Crystal record: Tl2In2IClBr2 (P4mm)

Tl2In2IClBr2 was derived from TlInClBr (P4mm; itself made from TlBr by substitution) by replacing 50% of the Cl by I in an ordered pattern.

Method
Structure relaxed by PBE in our DFT code. Also run on that structure: the hybrid HSE06@PBE (GPAW). Relaxed separately: the machine-learned potential PET-OMAD-S.

A machine-learned potential finds that this structure, once disturbed, distorts and gains at least 19 meV per atom. Spin-orbit coupling is left out of the properties listed below, though the crystal holds I and Tl. The formation energy's elemental references include the Br2 molecule and the I2 molecule.

Structure
data_Tl2In2IClBr2
_symmetry_space_group_name_H-M 'P4mm'
_symmetry_Int_Tables_number 99
_cell_length_a 5.771
_cell_length_b 5.771
_cell_length_c 8.492
_cell_angle_alpha 90
_cell_angle_beta 90
_cell_angle_gamma 90
loop_
_atom_site_label
_atom_site_fract_x
_atom_site_fract_y
_atom_site_fract_z
I1 0 0 0.259
Cl1 0.5 0.5 0.1768
Br1 0 0 0.747
Br2 0.5 0.5 0.7056
In1 0 0.5 0.5355
Tl1 0 0.5 0.0204

Properties
Property | PBE | HSE06@PBE | PET-OMAD-S
Band gap (eV) | 1.55 | 2.11 | n/a
Formation energy (eV/atom) | −0.777 | n/a | −0.737
Volume per atom (Å³) | 35.35 | n/a | 30.42
Harmonic-mean electron mass (m_e) | 0.201 | n/a | n/a

In PBE the gap is direct; the valence edge is mainly I p, Br p and In s; the conduction edge is mainly In p and Tl p.

Stability
At 0 K, PBE finds a vibration that is very soft or unstable.

Computing times, on virtual CPUs of a shared Intel Xeon (Granite Rapids) server
Method | k-points | One run
PBE (our DFT code) | 4×4×3 | 54 s on 1 CPU
LAK (VASP) | 4×4×3 | not given
HSE06@PBE (GPAW) | 2×2×2 | not given
PET-OMAD-S | n/a | under 1 s on 1 CPU
One run is the wall time to compute the 8-atom cell from scratch, at fixed geometry with those k-points, plus any analysis of its bands, orbitals and charges, which differs between methods.